Relaxed structures: LaAgS2O8

In LaAgS2O8, a fraction x of the S atoms was replaced by Se. Every composition used one cell of 12 atoms with 2 of these sites, and the atoms and the lattice relaxed.

LaAgS2O8 (P-3m1), unstable to distortion according to a learned potential, relaxed in PBEsol (VASP):
{"group": "P-3m1", "cell": {"a": 5.169, "c": 7.616}, "sites": [["Ag", "1a", 0, 0, 0], ["La", "1b", 0, 0, 0.5], ["O", "2d", "1/3", "2/3", 0.5021], ["O", "6i", 0.1762, 0.3523, 0.2441], ["S", "2d", "1/3", "2/3", 0.3048]]}

LaAgS2O8 (P-3m1), unstable to distortion according to a learned potential, relaxed in WC (GPAW):
{"group": "P-3m1", "cell": {"a": 5.18, "c": 7.651}, "sites": [["Ag", "1a", 0, 0, 0], ["La", "1b", 0, 0, 0.5], ["O", "2d", "1/3", "2/3", 0.502], ["O", "6i", 0.176, 0.3521, 0.2446], ["S", "2d", "1/3", "2/3", 0.3052]]}

LaAgS2O8 (P-3m1), unstable to distortion according to a learned potential, relaxed in HSE06 (VASP):
{"group": "P-3m1", "cell": {"a": 5.211, "c": 7.725}, "sites": [["Ag", "1a", 0, 0, 0], ["La", "1b", 0, 0, 0.5], ["O", "2d", "1/3", "2/3", 0.4996], ["O", "6i", 0.1793, 0.3587, 0.2489], ["S", "2d", "1/3", "2/3", 0.308]]}

LaAgSeSO8 (P3m1), unstable to distortion according to a learned potential, relaxed in PBEsol (VASP):
{"group": "P3m1", "cell": {"a": 5.337, "c": 7.541}, "sites": [["Ag", "1a", 0, 0, 0.9937], ["La", "1a", 0, 0, 0.5059], ["O", "1b", "1/3", "2/3", 0.5277], ["O", "1c", "2/3", "1/3", 0.4938], ["O", "3d", 0.162, 0.324, 0.239], ["O", "3d", 0.3613, 0.1806, 0.7547], ["S", "1c", "2/3", "1/3", 0.6924], ["Se", "1b", "1/3", "2/3", 0.3055]]}

LaAgSeSO8 (P3m1), unstable to distortion according to a learned potential, relaxed in WC (GPAW):
{"group": "P3m1", "cell": {"a": 5.342, "c": 7.575}, "sites": [["Ag", "1a", 0, 0, 0.9941], ["La", "1a", 0, 0, 0.5058], ["O", "1b", "1/3", "2/3", 0.5266], ["O", "1c", "2/3", "1/3", 0.494], ["O", "3d", 0.1623, 0.3246, 0.2397], ["O", "3d", 0.3608, 0.1804, 0.7542], ["S", "1c", "2/3", "1/3", 0.692], ["Se", "1b", "1/3", "2/3", 0.3059]]}

LaAgSe2O8 (P-3m1), unstable to distortion according to a learned potential, relaxed in PBEsol (VASP):
{"group": "P-3m1", "cell": {"a": 5.473, "c": 7.509}, "sites": [["Ag", "1a", 0, 0, 0], ["La", "1b", 0, 0, 0.5], ["O", "2d", "1/3", "2/3", 0.5295], ["O", "6i", 0.1655, 0.331, 0.2394], ["Se", "2d", "1/3", "2/3", 0.3068]]}

LaAgSe2O8 (P-3m1), unstable to distortion according to a learned potential, relaxed in WC (GPAW):
{"group": "P-3m1", "cell": {"a": 5.474, "c": 7.544}, "sites": [["Ag", "1a", 0, 0, 0], ["La", "1b", 0, 0, 0.5], ["O", "2d", "1/3", "2/3", 0.5285], ["O", "6i", 0.1658, 0.3315, 0.24], ["Se", "2d", "1/3", "2/3", 0.3071]]}

LaAgSe2O8 (P-3m1), unstable to distortion according to a learned potential, relaxed in HSE06 (VASP):
{"group": "P-3m1", "cell": {"a": 5.514, "c": 7.669}, "sites": [["Ag", "1a", 0, 0, 0], ["La", "1b", 0, 0, 0.5], ["O", "2d", "1/3", "2/3", 0.5259], ["O", "6i", 0.1694, 0.3387, 0.2473], ["Se", "2d", "1/3", "2/3", 0.3115]]}
